Computed properties of Ta2NbV3C3 (P3m1)

Ta2NbV3C3 was derived from Ta2NbMo3C3 (P3m1; itself made from Ta2C by substitution) by replacing Mo by V.

The geometry is from r2SCAN (our DFT code, 500 eV cutoff) under symmetry constraints. Values from PBEsol (our DFT code) follow a separate relaxation.

Computing times, on virtual CPUs of a shared AMD EPYC server
Method | k-points | One run
r2SCAN (our DFT code) | 12×12×2 | 43 s on 1 CPU
PBEsol (our DFT code) | 12×12×2 | 32 s on 1 CPU
mBEEF (VASP) | 12×12×2 | not given
r2SCAN+D3(BJ)-ATM (our DFT code) | 12×12×2 | 30 s on 1 CPU
HSE06 (our DFT code) | 11×11×2 | 55 s on 4 CPUs
One run is the wall time to compute the 9-atom cell from scratch, at fixed geometry with those k-points, plus any analysis of its bands, orbitals and charges, which differs between methods.

The formation energy's elemental references include diamond-cubic C. The resistivity is only the part that phonons cause in a perfect, ordered crystal, by the Boltzmann equation with harmonic phonons and no thermal expansion. In tests, half of 74 compounds measured 1.1 to 2 times r2SCAN's value, or 1.2 to 2.1 times PBEsol's, in part from their defects. A quarter measured more, carbides often several times as much, and a few about a third less than was computed. Spin-orbit coupling is left out, and can matter with Ta: in tests with Ta, W, Re, Ir and Pt, leaving it out put the resistivity 4 to 36% low. The mean over directions is the inverse of the mean conductivity, and is near a polycrystal's value.

Formation energy (eV/atom): r2SCAN gives −0.591, PBEsol gives −0.529
Volume per atom (Å³): r2SCAN gives 12.40, PBEsol gives 12.20
Resistivity from phonons at 300 K (mean over directions), in μΩ cm: r2SCAN gives 25.2, PBEsol gives 31.0
Bulk modulus (GPa): PBEsol gives 243

It has no band gap in r2SCAN, and the states at the Fermi level are mainly V d. It has none in HSE06 either.

At 0 K, r2SCAN finds no imaginary vibration in a supercell of 450 atoms.

{"space_group": "P3m1 (No. 156)", "abc_angstrom": [3.013, 3.013, 14.198], "angles": [90, 90, 120], "sites": [["C", "1b", 0.3333, 0.6667, 0.0066], ["C", "1b", 0.3333, 0.6667, 0.3385], ["C", "1b", 0.3333, 0.6667, 0.6712], ["Nb", "1a", 0, 0, 0.9137], ["V", "1c", 0.6667, 0.3333, 0.082], ["V", "1c", 0.6667, 0.3333, 0.4147], ["V", "1c", 0.6667, 0.3333, 0.7473], ["Ta", "1a", 0, 0, 0.2468], ["Ta", "1a", 0, 0, 0.5793]]}